Tetragonal Ga5Al2P7 from first principles

This crystal was modelled from Ga5Al2Sb7 (I-4m2; itself made from GaSb by substitution) by replacing Sb by P.

How was it computed?
The geometry is from r2SCAN (500 eV cutoff) under symmetry constraints. Single-point runs followed with the hybrid HSE06.

Computing times, on virtual CPUs of a shared AMD EPYC server
Method | k-points | One run
r2SCAN | 6×6×6 | 1.9 min on 1 CPU
HISS | 3×3×3 | 59 s on 2 CPUs
HSE06 | 6×6×6 | 70 s on 8 CPUs
One run is the wall time to compute the 14-atom cell from scratch, at fixed geometry with those k-points, plus any analysis of its bands, orbitals and charges, which differs between methods.

The formation energy's elemental references include orthorhombic P. For the thermal conductivity, force constants were fitted to randomly displaced supercells, with k-meshes of their own, for the phonons' Boltzmann equation with three-phonon, four-phonon and isotope scattering. The crystal is perfect, ordered and at its 0 K volume, and conduction and scattering by electrons are left out. With r2SCAN or PBEsol, half of about 90 measured crystals came within a fifth and nine in ten within a factor of 2, not counting the softest and most anharmonic, for which no value is given. A random alloy can conduct several times less than an ordered one, and tens of times less if its masses differ widely. A learned potential lacks long-range dipole forces, and is typically 10 to 25% from DFT.

Where are the atoms?
The crystal is tetragonal (I-4m2). Its primitive cell in POSCAR format:
Ga5Al2P7
1.0
0 -3.8628 0
-3.8628 0 0
1.9314 -1.9314 -19.0885
Al Ga P
2 5 7
Direct
0.2859 0.7141 0.4281
0.7141 0.2859 0.5719
0.8575 0.1425 0.2849
0.1425 0.8575 0.7151
0.5712 0.4288 0.8575
0 0 0
0.4288 0.5712 0.1425
0.3217 0.1783 0.3565
0.75 0.75 0.5
0.1783 0.3217 0.6435
0.6068 0.8932 0.7863
0.0356 0.4644 0.9288
0.4644 0.0356 0.0712
0.8932 0.6068 0.2137

What is known of its stability?
At 0 K, r2SCAN finds no imaginary vibration at the zone centre.

What does the calculation predict?
Property | r2SCAN | HSE06
Band gap (eV) | 1.77 | 2.16
Formation energy (eV/atom) | −0.587 | n/a
Volume per atom (Å³) | 20.34 | n/a
Mean lattice thermal conductivity at 300 K (W/(m K)) | 46.5 | n/a

In r2SCAN the gap is direct; the valence edge is mainly P p; the conduction edge is mainly Al p and P s.